Relaxed structures: Ga2AlAs3

A uniaxial stress strained Ga2AlAs3 along [010]. Positive strain is tensile. Indices refer to the conventional cell of the ordered crystal (Imm2). On the cubic axes of the simpler crystal in which Al and Ga aren't told apart, [010] is of the type <110>. The atoms and the rest of the lattice relaxed, so that the only stress is the imposed one.

Ga2AlAs3 (Imm2), +1% uniaxial strain along [010], relaxed in PBEsol (GPAW):
{"group": "Imm2", "cell": {"a": 4.027, "b": 12.186, "c": 5.654}, "sites": [["Al", "2b", 0, 0.5, 0.0001], ["As", "2a", 0, 0, 0.2505], ["As", "4d", 0, 0.3336, 0.2489], ["Ga", "4d", 0, 0.1667, 0.0008]]}

Ga2AlAs3 (Imm2), +2% uniaxial strain along [010], relaxed in PBEsol (GPAW):
{"group": "Imm2", "cell": {"a": 4.026, "b": 12.307, "c": 5.627}, "sites": [["Al", "2a", 0, 0, 0.9991], ["As", "2b", 0, 0.5, 0.7501], ["As", "4d", 0, 0.1665, 0.7519], ["Ga", "4d", 0, 0.3333, 0.9985]]}

Ga2AlAs3 (Imm2), +3% uniaxial strain along [010], relaxed in PBEsol (GPAW):
{"group": "Imm2", "cell": {"a": 4.025, "b": 12.428, "c": 5.599}, "sites": [["Al", "2b", 0, 0.5, 0.9983], ["As", "2a", 0, 0, 0.7507], ["As", "4d", 0, 0.3335, 0.7527], ["Ga", "4d", 0, 0.1667, 0.9979]]}

Ga2AlAs3 (Imm2), +3% uniaxial strain along [010], other dimensions held, relaxed in PBEsol (GPAW):
{"group": "Imm2", "cell": {"a": 4.027, "b": 12.428, "c": 5.682}, "sites": [["Al", "2a", 0, 0, 0.0015], ["As", "2b", 0, 0.5, 0.2492], ["As", "4d", 0, 0.1665, 0.2476], ["Ga", "4d", 0, 0.3333, 0.002]]}
